Relaxed structures: YRhF6

One point defect at a time was put into YRhF6: F vacancy; Rh-on-Y antisite; Rh vacancy. The perfect cell has 32 atoms. Its lattice was held, and the atoms relaxed.

A neutral F vacancy in YRhF6 (R-3), 32-atom cell, spin-polarized, relaxed in r2SCAN:
31
Lattice="-5.273 -3.0444 4.8677 5.273 -3.0444 4.8677 0 6.0887 4.8677" pbc="T T T"
Rh -2.588 -1.476 2.51
F 1.048 -1.64 3.572
F 0.84 1.738 3.581
F -1.881 -0.046 3.663
Y 2.542 1.482 4.914
F 1.439 -0.078 5.946
F -3.505 -3.181 6.142
F 4.514 -1.383 6.131
F -3.72 0.129 6.13
F -1.031 1.258 6.086
F 1.773 -3.211 6.199
F 1.919 3.171 6.155
F -1.012 4.706 6.191
Rh -0.136 -0.147 7.214
Rh -2.624 -4.517 7.291
Rh 5.24 0.038 7.3
F -1.913 -3.081 8.432
F 0.787 -1.514 8.381
F 1.094 -4.624 8.535
F -1.667 -0.148 8.52
F 3.648 -0.047 8.461
F 1.059 1.256 8.523
F -4.592 1.462 8.473
F 3.516 3.284 8.468
F -1.646 3.325 8.562
Y 0.212 2.793 9.566
Y 2.507 -1.436 9.688
Y -0.002 -6.05 9.754
F -0.926 -1.668 11.019
F -1.016 1.763 11.017
F 1.937 0.146 11.089

A neutral F vacancy in YRhF6 (R-3), 32-atom cell, spin-polarized, relaxed in PBEsol:
31
Lattice="-5.4971 -3.1738 4.7725 5.4971 -3.1738 4.7725 0 6.3475 4.7725" pbc="T T T"
Rh -2.7 -1.558 2.446
F 1.208 -1.834 3.537
F 0.949 1.967 3.544
F -2.118 -0.074 3.585
Y 2.662 1.568 4.804
F 1.483 0.089 5.832
F -3.757 -3.465 6.031
F 4.871 -1.46 6.032
F -3.984 0.293 6.035
F -1.126 1.14 5.969
F 2.187 3.309 6.02
F -1.144 5.053 6.05
F 1.737 -3.501 6.096
Rh -2.725 -4.706 7.147
Rh -0.077 -0.149 7.071
Rh 5.434 0.038 7.18
F 0.974 -1.424 8.206
F -2.146 -3.207 8.268
F -1.632 -0.355 8.304
F 3.849 -0.211 8.317
F 0.899 1.423 8.306
F -4.987 1.534 8.323
F 3.794 3.578 8.281
F 1.232 -4.993 8.376
F -1.617 3.596 8.363
Y 0.174 2.967 9.395
Y 2.66 -1.551 9.53
Y -0.003 -6.299 9.571
F -1.084 -1.894 10.823
F 2.204 0.12 10.85
F -1.154 1.981 10.772

A neutral F vacancy in YRhF6 (R-3), 32-atom cell, spin-polarized, relaxed in HSE06 (doubtful: it relaxed to a cell whose proportions differ from the given one's by over 8%):
31
Lattice="-5.6889 -3.2845 4.7699 5.6889 -3.2845 4.7699 0 6.569 4.7699" pbc="T T T"
Rh -2.803 -1.621 2.438
F 1.103 2.209 3.54
F 1.37 -2.042 3.578
F -2.378 -0.092 3.578
Y 2.774 1.634 4.798
F 1.469 0.239 5.8
F 5.247 -1.517 6.045
F -4.214 0.483 6.037
F -1.25 1.043 5.974
F 2.448 3.408 6.039
F -1.307 5.402 6.025
F -4.006 -3.767 6.053
F 1.669 -3.779 6.13
Rh -2.814 -4.873 7.148
Rh -0.057 -0.154 7.056
Rh 5.634 0.042 7.184
F -2.392 -3.312 8.246
F 1.135 -1.344 8.162
F -1.589 -0.527 8.297
F 4.094 -0.39 8.323
F 0.762 1.531 8.3
F -5.341 1.597 8.319
F -1.569 3.866 8.317
F 4.057 3.875 8.256
F 1.381 -5.353 8.383
Y 0.146 3.091 9.4
Y 2.775 -1.616 9.532
Y 0.001 -6.521 9.57
F -1.301 2.195 10.742
F -1.223 -2.128 10.839
F 2.455 0.118 10.83

A neutral Rh-on-Y antisite in YRhF6 (R-3), 32-atom cell, relaxed in r2SCAN:
{"group": "R-3", "cell": {"a": 10.546, "c": 14.603}, "sites": [["F", "18f", 0.0003, 0.6855, 0.2377], ["F", "18f", 0.0085, 0.8535, 0.4195], ["F", "18f", 0.016, 0.8243, 0.7496], ["F", "18f", 0.0294, 0.1704, 0.9194], ["Rh", "3a", 0, 0, 0], ["Rh", "3b", 0, 0, 0.5], ["Rh", "9d", 0, 0.5, 0.5], ["Y", "9e", 0, 0.5, 0]]}

A neutral Rh-on-Y antisite in YRhF6 (R-3), 32-atom cell, relaxed in PBEsol:
{"group": "R-3", "cell": {"a": 10.994, "c": 14.318}, "sites": [["F", "18f", 0.0009, 0.2988, 0.7613], ["F", "18f", 0.0155, 0.8066, 0.7482], ["F", "18f", 0.0259, 0.8692, 0.4197], ["F", "18f", 0.0396, 0.1689, 0.9176], ["Rh", "3a", 0, 0, 0], ["Rh", "3b", 0, 0, 0.5], ["Rh", "9d", 0, 0.5, 0.5], ["Y", "9e", 0, 0.5, 0]]}

A neutral Rh-on-Y antisite in YRhF6 (R-3), 32-atom cell, relaxed in HSE06 (doubtful: it relaxed to a cell whose proportions differ from the given one's by over 8%):
{"group": "R-3", "cell": {"a": 11.378, "c": 14.31}, "sites": [["F", "18f", 0.002, 0.2807, 0.7607], ["F", "18f", 0.0144, 0.7873, 0.7489], ["F", "18f", 0.0435, 0.8861, 0.4202], ["F", "18f", 0.057, 0.1667, 0.9178], ["Rh", "3a", 0, 0, 0], ["Rh", "3b", 0, 0, 0.5], ["Rh", "9d", 0, 0.5, 0.5], ["Y", "9e", 0, 0.5, 0]]}

A neutral Rh vacancy in YRhF6 (R-3), 32-atom cell, spin-polarized, relaxed in r2SCAN:
{"group": "R3", "cell": {"a": 10.546, "c": 14.603}, "sites": [["F", "9b", 0.0035, 0.392, 0.4233], ["F", "9b", 0.0095, 0.8338, 0.0812], ["F", "9b", 0.0202, 0.6414, 0.9151], ["F", "9b", 0.0682, 0.1927, 0.9118], ["F", "9b", 0.1054, 0.4151, 0.264], ["F", "9b", 0.1302, 0.697, 0.4366], ["F", "9b", 0.1631, 0.0283, 0.225], ["F", "9b", 0.1813, 0.1117, 0.3902], ["Rh", "9b", 0.1401, 0.7908, 0.8321], ["Y", "3a", 0, 0, 0.9963], ["Y", "9b", 0.0702, 0.5023, 0.0213]]}

A neutral Rh vacancy in YRhF6 (R-3), 32-atom cell, spin-polarized, relaxed in PBEsol:
{"group": "R3", "cell": {"a": 10.994, "c": 14.318}, "sites": [["F", "9b", 0.0165, 0.7259, 0.245], ["F", "9b", 0.0214, 0.3923, 0.4259], ["F", "9b", 0.0712, 0.1933, 0.9126], ["F", "9b", 0.115, 0.6879, 0.4353], ["F", "9b", 0.1315, 0.4163, 0.2721], ["F", "9b", 0.1708, 0.1542, 0.0762], ["F", "9b", 0.1736, 0.1009, 0.3904], ["F", "9b", 0.1743, 0.0199, 0.2238], ["Rh", "9b", 0.1505, 0.8023, 0.8301], ["Y", "3a", 0, 0, 0.9904], ["Y", "9b", 0.077, 0.5158, 0.0243]]}
